Hexagonal Rb2Cd2PSb from first principles

The starting structure is a calculated one from the Open Quantum Materials Database.

We optimised the atoms and lattice with plane-wave r2SCAN in VASP, keeping the symmetry. For comparison we relaxed it with PBEsol (VASP), the machine-learned potential PET-OMAD-S and GAM (VASP).

Computing times, on virtual CPUs of a shared Intel Xeon server
Method | k-points | One run
r2SCAN (VASP) | 7×7×3 | not given
r2SCAN (GPAW) | 7×7×3 | 3.7 min on 2 CPUs
PBEsol (VASP) | 7×7×3 | not given
GAM (VASP) | 7×7×3 | not given
rSCAN (VASP) | 7×7×3 | not given
PET-OMAD-S | n/a | under 1 s on 1 CPU
One run is the wall time to compute the 6-atom cell from scratch, at fixed geometry with those k-points, plus any analysis of its bands, orbitals and charges, which differs between methods.

The formation energy's elemental references include orthorhombic P. GAM is a nonseparable gradient functional of the Minnesota family, made for molecules, including those with transition metals.

The crystal is hexagonal (P-6m2). Its primitive cell in POSCAR format:
Rb2Cd2PSb
1.0
4.6669 0 0
-2.3334 4.0416 0
0 0 10.8249
P Rb Cd Sb
1 2 2 1
Direct
0.6667 0.3333 0
0 0 0.2374
0 0 0.7626
0.3333 0.6667 0
0.6667 0.3333 0.5
0.3333 0.6667 0.5

At 0 K, r2SCAN finds no imaginary vibration at the zone centre, though GAM finds a vibration that is very soft or unstable.

Formation energy (eV/atom): r2SCAN gives −0.440, PBEsol gives −0.300, PET-OMAD-S gives −0.310, GAM gives −0.156
Volume per atom (Å³): r2SCAN gives 34.03, PBEsol gives 33.06, PET-OMAD-S gives 33.07, GAM gives 36.78
Bulk modulus (GPa): PBEsol gives 27, PET-OMAD-S gives 26, GAM gives 20
Shear modulus (GPa): PBEsol gives 16, PET-OMAD-S gives 17, GAM gives 12
Debye temperature from elasticity (K): PBEsol gives 190, PET-OMAD-S gives 196, GAM gives 168
Highest TO phonon at Γ (cm⁻¹): r2SCAN gives 196, PBEsol gives 199, PET-OMAD-S gives 202, GAM gives 170

It has no band gap in r2SCAN.